Crystal record: Pb2SnCdTe4 (C2/m)

This crystal was derived from Pb2SnZnTe4 (C2/m; itself made from PbSnTe2 by substitution) by replacing Zn by Cd.

Method
PBEsol: plane-wave DFT (VASP), gave the structure
SevenNet-l3i5: machine-learned potential, relaxed for itself

Computing times, on virtual CPUs of a shared AMD EPYC server
Method | k-points | One run
PBEsol (VASP) | 10×10×5 | 2.1 min on 12 CPUs
r2SCAN (VASP) | 10×10×5 | 10 min on 16 CPUs
SevenNet-l3i5 | n/a | 1 s on 1 CPU
One run is the wall time to compute the 8-atom cell from scratch, at fixed geometry with those k-points, plus any analysis of its bands, orbitals and charges, which differs between methods.

Properties
Method | Formation energy (eV/atom) | Volume per atom (Å³) | Bulk modulus (GPa)
PBEsol | −0.318 | 31.17 | n/a
SevenNet-l3i5 | −0.357 | 32.99 | 39

It has no band gap in PBEsol.

Stability
At 0 K, SevenNet-l3i5 finds no imaginary vibration in a supercell of 64 atoms.

Structure
The crystal is monoclinic (C2/m). Its primitive cell in fractional coordinates:
a, b, c = 7.73, 7.73, 7.655 Å; α, β, γ = 98.89°, 98.89°, 33.53°
Cd 0.5 0.5 0
Sn 0 0 0.5
Te 0.1145 0.1145 0.8808
Te 0.8855 0.8855 0.1192
Te 0.6204 0.6204 0.3656
Te 0.3796 0.3796 0.6344
Pb 0.7472 0.7472 0.7502
Pb 0.2528 0.2528 0.2498

Cd has 6 Te at 3.03 to 3.07 Å; Sn has 6 Te at 3.13 Å.